Relaxed structures: LaCu2Ga3

One point defect at a time was put into LaCu2Ga3: Cu vacancy; Cu-on-Ga antisite; Cu interstitial. The perfect cell has 36 atoms. Its lattice was held, and the atoms relaxed.

A neutral Cu vacancy in LaCu2Ga3 (P6/mmm), 36-atom cell, relaxed in r2SCAN:
{"group": "R32", "cell": {"a": 9.377, "c": 24.507}, "sites": [["Cu", "3a", 0, 0, 0], ["Cu", "6c", 0, 0, 0.1665], ["Cu", "6c", 0, 0, 0.3332], ["Cu", "9d", 0, 0.3348, 0], ["Cu", "9e", 0, 0.337, 0.5], ["Ga", "18f", 0.0002, 0.1651, 0.5817], ["Ga", "18f", 0.0011, 0.1674, 0.9169], ["Ga", "18f", 0.0014, 0.1674, 0.7501], ["La", "9d", 0, 0.6655, 0], ["La", "9e", 0, 0.6736, 0.5]]}

A neutral Cu vacancy in LaCu2Ga3 (P6/mmm), 36-atom cell, relaxed in PBEsol:
{"group": "R32", "cell": {"a": 9.305, "c": 24.34}, "sites": [["Cu", "3b", 0, 0, 0.5], ["Cu", "6c", 0, 0, 0.1664], ["Cu", "6c", 0, 0, 0.3335], ["Cu", "9d", 0, 0.3384, 0], ["Cu", "9e", 0, 0.335, 0.5], ["Ga", "18f", 0.0002, 0.1648, 0.0812], ["Ga", "18f", 0.0008, 0.1673, 0.4169], ["Ga", "18f", 0.001, 0.1672, 0.2499], ["La", "9d", 0, 0.6733, 0], ["La", "9e", 0, 0.6656, 0.5]]}

A neutral Cu-on-Ga antisite in LaCu2Ga3 (P6/mmm), 36-atom cell, relaxed in r2SCAN:
{"group": "C2/m", "cell": {"a": 16.241, "b": 9.377, "c": 9.8, "beta": 123.53}, "sites": [["Cu", "2c", 0, 0, 0.5], ["Cu", "8j", 0.0828, 0.3331, 0.2505], ["Cu", "8j", 0.0838, 0.164, 0.7508], ["Cu", "8j", 0.2489, 0.3335, 0.7494], ["Ga", "2b", 0, 0.5, 0], ["Ga", "4e", 0.25, 0.25, 0], ["Ga", "4f", 0.25, 0.25, 0.5], ["Ga", "4i", 0.1628, 0.5, 0.4998], ["Ga", "4i", 0.1664, 0, 0.9994], ["Ga", "8j", 0.0826, 0.2391, 0.4997], ["Ga", "8j", 0.0834, 0.25, 0.9999], ["La", "4i", 0.0831, 0.5, 0.7495], ["La", "4i", 0.0837, 0, 0.2491], ["La", "4i", 0.249, 0.5, 0.2494]]}

A neutral Cu-on-Ga antisite in LaCu2Ga3 (P6/mmm), 36-atom cell, relaxed in PBEsol:
{"group": "C2/m", "cell": {"a": 16.117, "b": 9.305, "c": 9.731, "beta": 123.51}, "sites": [["Cu", "2c", 0, 0, 0.5], ["Cu", "8j", 0.0827, 0.333, 0.2506], ["Cu", "8j", 0.0839, 0.1636, 0.7509], ["Cu", "8j", 0.2487, 0.3333, 0.7492], ["Ga", "2b", 0, 0.5, 0], ["Ga", "4e", 0.25, 0.25, 0], ["Ga", "4f", 0.25, 0.25, 0.5], ["Ga", "4i", 0.1624, 0.5, 0.4997], ["Ga", "4i", 0.1667, 0, 0], ["Ga", "8j", 0.0828, 0.2383, 0.4997], ["Ga", "8j", 0.0834, 0.2501, 0], ["La", "4i", 0.0832, 0.5, 0.7498], ["La", "4i", 0.0838, 0, 0.249], ["La", "4i", 0.2488, 0.5, 0.2493]]}

A neutral Cu interstitial in LaCu2Ga3 (P6/mmm), 36-atom cell, relaxed in r2SCAN:
{"group": "C2", "cell": {"a": 16.241, "b": 9.377, "c": 9.8, "beta": 123.53}, "sites": [["Cu", "2a", 0, 0.8609, 0], ["Cu", "4c", 0.0803, 0.0684, 0.2428], ["Cu", "4c", 0.0806, 0.9152, 0.7503], ["Cu", "4c", 0.083, 0.4139, 0.2482], ["Cu", "4c", 0.0838, 0.585, 0.7524], ["Cu", "4c", 0.2469, 0.9132, 0.2494], ["Cu", "4c", 0.2498, 0.0849, 0.7504], ["Ga", "2a", 0, 0.2526, 0], ["Ga", "2b", 0, 0.747, 0.5], ["Ga", "4c", 0.0831, 0.9991, 0.5012], ["Ga", "4c", 0.0834, 0.4982, 0.0002], ["Ga", "4c", 0.0837, 0.4935, 0.5038], ["Ga", "4c", 0.0997, 0.0378, 0.0003], ["Ga", "4c", 0.156, 0.7527, 0.0004], ["Ga", "4c", 0.1634, 0.2452, 0.4936], ["Ga", "4c", 0.246, 0.4928, 0.0001], ["Ga", "4c", 0.248, 0.9935, 0.4974], ["La", "4c", 0.0837, 0.252, 0.7452], ["La", "4c", 0.0952, 0.7341, 0.285], ["La", "4c", 0.2468, 0.7511, 0.7469]]}

A neutral Cu interstitial in LaCu2Ga3 (P6/mmm), 36-atom cell, relaxed in PBEsol:
{"group": "C2", "cell": {"a": 16.117, "b": 9.305, "c": 9.731, "beta": 123.51}, "sites": [["Cu", "2a", 0, 0.859, 0], ["Cu", "4c", 0.0801, 0.0674, 0.2427], ["Cu", "4c", 0.0801, 0.9155, 0.7507], ["Cu", "4c", 0.0829, 0.4144, 0.2485], ["Cu", "4c", 0.0835, 0.5848, 0.7521], ["Cu", "4c", 0.2466, 0.913, 0.2493], ["Cu", "4c", 0.2499, 0.0854, 0.7503], ["Ga", "2a", 0, 0.253, 0], ["Ga", "2b", 0, 0.747, 0.5], ["Ga", "4c", 0.0833, 0.999, 0.5018], ["Ga", "4c", 0.0833, 0.4987, 0.0004], ["Ga", "4c", 0.0838, 0.4933, 0.5042], ["Ga", "4c", 0.1, 0.0392, 0.0006], ["Ga", "4c", 0.1563, 0.7528, 0.0002], ["Ga", "4c", 0.1632, 0.245, 0.4929], ["Ga", "4c", 0.2457, 0.492, 0.0001], ["Ga", "4c", 0.2479, 0.9931, 0.4977], ["La", "4c", 0.0837, 0.2521, 0.7452], ["La", "4c", 0.0958, 0.734, 0.2865], ["La", "4c", 0.2468, 0.7513, 0.747]]}
